K2WBr2Cl4 (I4/mmm)

This crystal was built from K2WCl6 (Fm-3m) by replacing 33.3% of the Cl by Br in an ordered pattern.

Method
The geometry is from PBE (VASP, 450 eV cutoff) under symmetry constraints. Values from the machine-learned potential SevenNet-l3i5 follow a separate relaxation.

Computing times, on virtual CPUs of a shared server
Method | k-points | One run
PBE (VASP) | 5×5×5 | not given
r2SCAN (Quantum ESPRESSO) | 5×5×5 | 4.9 min on 4 CPUs
SevenNet-l3i5 | n/a | under 1 s on 1 CPU
One run is the wall time to compute the 9-atom cell from scratch, at fixed geometry with those k-points, plus any analysis of its bands, orbitals and charges, which differs between methods.

A machine-learned potential finds that this structure, once disturbed, distorts and gains at least 9 meV per atom. The density of states is a broadened average over interpolated bands, and can be 20% or more from the value at the Fermi level itself. The orbitals' densities at the program's own Fermi level add up to more than the PBE density of states. Two such values in three are over 10% too low, and some by half. The formation energy's elemental references include the Br2 molecule.

Properties
Formation energy (eV/atom): PBE gives −1.250, SevenNet-l3i5 gives −1.313
Volume per atom (Å³): PBE gives 29.50, SevenNet-l3i5 gives 30.17
Density of states within 0.4 eV of E_F (states/eV per atom): PBE gives 0.77

It has no band gap in PBE, and the states at the Fermi level are mainly W d.

Stability
At 0 K, SevenNet-l3i5 finds it unstable, with imaginary vibration at the zone centre (down to 42i cm⁻¹).

Structure
The crystal is tetragonal (I4/mmm). Its primitive cell in POSCAR format:
K2WBr2Cl4
1.0
0 5.2069 5.0491
5.0491 0 5.0491
5.0491 5.2069 0
Cl Br K W
4 2 2 1
Direct
0.7646 0.7646 0.2354
0.7646 0.2354 0.2354
0.2354 0.7646 0.7646
0.2354 0.2354 0.7646
0.245 0.755 0.245
0.755 0.245 0.755
0.75 0.75 0.75
0.25 0.25 0.25
0 0 0